Relaxed structures: MnZnTiO4

A uniaxial stress strained MnZnTiO4 along [001]. Positive strain is tensile. Indices refer to the conventional cell of the ordered crystal (Imma). The atoms and the rest of the lattice relaxed, so that the only stress is the imposed one.

MnZnTiO4 (Imma), -1.5% uniaxial strain along [001], spin-polarized, relaxed in PBE (Quantum ESPRESSO):
{"group": "Imma", "cell": {"a": 6.025, "b": 6.059, "c": 8.687}, "sites": [["Mn", "4a", 0, 0, 0], ["O", "8h", 0, 0.027, 0.745], ["O", "8i", 0.2331, 0.25, 0.9777], ["Ti", "4d", 0.25, 0.25, 0.75], ["Zn", "4e", 0, 0.25, 0.3858]]}

MnZnTiO4 (Imma), -0.75% uniaxial strain along [001], spin-polarized, relaxed in PBE (Quantum ESPRESSO):
{"group": "Imma", "cell": {"a": 6.013, "b": 6.036, "c": 8.753}, "sites": [["Mn", "4a", 0, 0, 0], ["O", "8h", 0, 0.0261, 0.7455], ["O", "8i", 0.2338, 0.25, 0.9764], ["Ti", "4d", 0.25, 0.25, 0.75], ["Zn", "4e", 0, 0.25, 0.3865]]}

MnZnTiO4 (Imma), +0.75% uniaxial strain along [001], spin-polarized, relaxed in PBE (Quantum ESPRESSO):
{"group": "Imma", "cell": {"a": 5.99, "b": 5.996, "c": 8.885}, "sites": [["Mn", "4a", 0, 0, 0], ["O", "8h", 0, 0.0243, 0.7463], ["O", "8i", 0.235, 0.25, 0.9741], ["Ti", "4d", 0.25, 0.25, 0.75], ["Zn", "4e", 0, 0.25, 0.3877]]}

MnZnTiO4 (Imma), +1.5% uniaxial strain along [001], spin-polarized, relaxed in PBE (Quantum ESPRESSO):
{"group": "Imma", "cell": {"a": 5.977, "b": 5.979, "c": 8.951}, "sites": [["Mn", "4d", 0.25, 0.25, 0.75], ["O", "8h", 0, 0.0145, 0.777], ["O", "8i", 0.2265, 0.25, 0.0034], ["Ti", "4a", 0, 0, 0], ["Zn", "4e", 0, 0.25, 0.3618]]}

MnZnTiO4 (Imma), +1.5% uniaxial strain along [001], other dimensions held, spin-polarized, relaxed in PBE (Quantum ESPRESSO):
{"group": "Imma", "cell": {"a": 6.001, "b": 6.018, "c": 8.951}, "sites": [["Mn", "4a", 0, 0, 0], ["O", "8h", 0, 0.0248, 0.7462], ["O", "8i", 0.235, 0.25, 0.9732], ["Ti", "4d", 0.25, 0.25, 0.75], ["Zn", "4e", 0, 0.25, 0.3883]]}
